Computed properties of Ni8Li3ZnGe4 (I4/mmm)

Ni8Li3ZnGe4 was built from Co2ZnGe (P4/mmm) by replacing 75% of the Zn by Li in an ordered pattern, then replacing Co by Ni.

Method
The DFT code relaxed the cell in PBEsol, with the DFT code's soft PAW datasets, plane waves to 420 eV, Gaussian smearing of 0.1 eV. A copy was also relaxed with the hybrid HSE06, the machine-learned potential MACE-MPA-0 and r2SCAN.

Computing times, on virtual CPUs of a shared AMD EPYC server
Method | k-points | One run
PBEsol | 6×6×6 | 41 s on 1 CPU
r2SCAN | 6×6×6 | 60 s on 1 CPU
HSE06 | 6×6×6 | 69 s on 12 CPUs
MACE-MPA-0 | n/a | under 1 s on 1 CPU
One run is the wall time to compute the 16-atom cell from scratch, at fixed geometry with those k-points, plus any analysis of its bands, orbitals and charges, which differs between methods.

The properties listed below are for a state with no moment on Ni. HSE06 tends to make a metal's bands too wide and its moments too large, so a GGA is often nearer to measurement. The density of states is a broadened average over interpolated bands, and can be 20% or more from the value at the Fermi level itself.

Properties
Property | PBEsol | HSE06 | MACE-MPA-0 | r2SCAN
Formation energy (eV/atom) | −0.222 | −0.207 | −0.199 | −0.142
Volume per atom (Å³) | 11.61 | 11.79 | 12.05 | 11.73
Density of states within 0.4 eV of E_F (states/eV per atom) | 0.50 | 0.31 | n/a | 0.46
Highest phonon at Γ (cm⁻¹) | 508 | n/a | 440 | 515

It has no band gap in PBEsol, and the states at the Fermi level are mainly Ni d. It has none in HSE06 either.

Stability
At 0 K, PBEsol finds almost no stiffness against one strain.

Structure
Tetragonal, I4/mmm (No. 139), with a = 5.882 Å, c = 10.742 Å
Ni 16m (0.242, 0.242, 0.1314)
Li 2b (0, 0, 1/2), 4c (0, 1/2, 0)
Zn 2a (0, 0, 0)
Ge 4e (0, 0, 0.2631), 4d (0, 1/2, 1/4)